Hf6CN5 (C2/m)

Hf6CN5 was derived from Zr6CN5 (C2/m; itself made from ZrN by substitution) by replacing Zr by Hf.

The geometry is from LDA (Quantum ESPRESSO, 45 Ry cutoff) under symmetry constraints. Values from the machine-learned potential PET-OMAD-S follow a separate relaxation.

Computing times, on virtual CPUs of a shared server
Method | k-points | One run
LDA (Quantum ESPRESSO) | 11×11×4 | 4 min on 16 CPUs
PET-OMAD-S | n/a | under 1 s on 1 CPU
One run is the wall time to compute the 12-atom cell from scratch, at fixed geometry with those k-points, plus any analysis of its bands, orbitals and charges, which differs between methods.

The formation energy's elemental references include diamond-cubic C. The density of states is a broadened average over interpolated bands, and can be 20% or more from the value at the Fermi level itself.

Method | Formation energy (eV/atom) | Volume per atom (Å³) | Bulk modulus (GPa) | Density of states within 0.4 eV of E_F (states/eV per atom)
LDA | −2.023 | 11.28 | n/a | 0.27
PET-OMAD-S | −1.820 | 11.51 | 260 | n/a

It has no band gap in LDA, and the states at the Fermi level are mainly Hf d.

At 0 K, PET-OMAD-S finds no imaginary vibration in a supercell of 48 atoms.

The crystal is monoclinic (C2/m). Its primitive cell in extended XYZ format, in Å:
12
Lattice="5.2613 -1.5883 0.0015 5.2613 1.5883 0.0015 -3.8241 0 8.0991" pbc="T T T"
C 5.261 0 0.001
N 6.205 0 5.386
N 3.349 0 4.051
N 0.493 0 2.716
N 8.144 0 1.372
N -1.446 0 6.73
Hf -0.489 0 4.724
Hf 7.187 0 3.378
Hf 4.329 0 2.018
Hf 1.423 0 0.664
Hf 5.275 0 7.438
Hf 2.369 0 6.084